Cu4HgO5 (I4/m)

This crystal was derived from Cd4HgO5 (I4/m) by replacing Cd by Cu.

Method
r2SCAN: meta-GGA DFT (our DFT code), gave the structure
HSE06: hybrid DFT (our DFT code), relaxed for itself
PBEsol: plane-wave DFT (our DFT code), relaxed for itself

Computing times, on virtual CPUs of a shared AMD EPYC server
Method | k-points | One run
r2SCAN (our DFT code) | 7×7×7 | 47 s on 1 CPU
PBEsol (our DFT code) | 7×7×7 | 26 s on 1 CPU
OFR2 (VASP) | 7×7×7 | not given
r2SCAN (our DFT code, second run) | 7×7×7 | 32 s on 1 CPU
HSE06 (our DFT code) | 7×7×7 | 96 s on 6 CPUs
One run is the wall time to compute the 10-atom cell from scratch, at fixed geometry with those k-points, plus any analysis of its bands, orbitals and charges, which differs between methods.

A machine-learned potential finds that this structure, once disturbed, distorts and gains at least 196 meV per atom. Relaxed with PBEsol (VASP) in place of PBEsol (our DFT code), this cell has proportions that differ by 4%, so its geometry is uncertain. HSE06 tends to make a metal's bands too wide and its moments too large, so a GGA is often nearer to measurement. The density of states is a broadened average over interpolated bands, and can be 20% or more from the value at the Fermi level itself. A review of the runs doubts the band gap and density of states from HSE06 (our DFT code), as the run may have ended in a false, metastable or unconverged electronic or spin state.

Structure
The crystal is tetragonal (I4/m). Its primitive cell in JSON:
{"lattice_angstrom": [[-3.6048, 3.6048, 2.0204], [3.6048, -3.6048, 2.0204], [3.6048, 3.6048, -2.0204]], "species": ["O", "O", "O", "O", "O", "Cu", "Cu", "Cu", "Cu", "Hg"], "fractional": [[0.5, 0.5, 0.0], [0.1447, 0.6646, 0.8093], [0.8553, 0.3354, 0.1907], [0.3354, 0.1447, 0.4801], [0.6646, 0.8553, 0.5199], [0.1999, 0.3928, 0.5927], [0.8001, 0.6072, 0.4073], [0.6072, 0.1999, 0.8071], [0.3928, 0.8001, 0.1929], [0.0, 0.0, 0.0]]}

Properties
Property | Method and value
Formation energy (eV/atom) | r2SCAN gives −0.435, HSE06 gives −0.141, PBEsol gives −0.351
Volume per atom (Å³) | r2SCAN gives 10.50, HSE06 gives 10.67, PBEsol gives 10.33
Bulk modulus (GPa) | PBEsol gives 122
Density of states at E_F (states/eV per atom) | r2SCAN gives 0.63, HSE06 gives 0.40, PBEsol gives 0.66

It has no band gap in r2SCAN, and the states at the Fermi level are mainly Cu d and O p. It has none in HSE06 either.

Stability
At 0 K, r2SCAN finds it unstable, with imaginary vibration at the zone centre (down to 60i cm⁻¹).